Relaxed structures: K

Hydrostatic pressure was applied to K. The atoms and the lattice relaxed at each pressure.

K (Im-3m), relaxed in revPBE (Quantum ESPRESSO):
{"group": "Im-3m", "cell": {"a": 5.422}, "sites": [["K", "2a", 0, 0, 0]]}

K (Im-3m), relaxed in AM05 (SIESTA):
{"group": "Im-3m", "cell": {"a": 5.033}, "sites": [["K", "2a", 0, 0, 0]]}

K (Im-3m), at 1 GPa, relaxed in PBE (VASP):
{"group": "Im-3m", "cell": {"a": 4.953}, "sites": [["K", "2a", 0, 0, 0]]}

K (Im-3m), at 1 GPa, relaxed in AM05 (SIESTA):
{"group": "Im-3m", "cell": {"a": 4.845}, "sites": [["K", "2a", 0, 0, 0]]}

K (Im-3m), at 2 GPa, relaxed in PBE (VASP):
{"group": "Im-3m", "cell": {"a": 4.764}, "sites": [["K", "2a", 0, 0, 0]]}

K (Im-3m), at 2 GPa, relaxed in AM05 (SIESTA):
{"group": "Im-3m", "cell": {"a": 4.704}, "sites": [["K", "2a", 0, 0, 0]]}

K (Im-3m), at 3 GPa, relaxed in PBE (VASP):
{"group": "Im-3m", "cell": {"a": 4.629}, "sites": [["K", "2a", 0, 0, 0]]}

K (Im-3m), at 3 GPa, relaxed in AM05 (SIESTA):
{"group": "Im-3m", "cell": {"a": 4.583}, "sites": [["K", "2a", 0, 0, 0]]}

K (Im-3m), at 4 GPa, relaxed in PBE (VASP):
{"group": "Im-3m", "cell": {"a": 4.525}, "sites": [["K", "2a", 0, 0, 0]]}

K (Im-3m), at 4 GPa, relaxed in revPBE (Quantum ESPRESSO):
{"group": "Im-3m", "cell": {"a": 4.584}, "sites": [["K", "2a", 0, 0, 0]]}

K (Im-3m), at 4 GPa, relaxed in r2SCAN (VASP):
{"group": "Im-3m", "cell": {"a": 4.558}, "sites": [["K", "2a", 0, 0, 0]]}

K (Im-3m), at 4 GPa, relaxed in AM05 (SIESTA):
{"group": "Im-3m", "cell": {"a": 4.479}, "sites": [["K", "2a", 0, 0, 0]]}
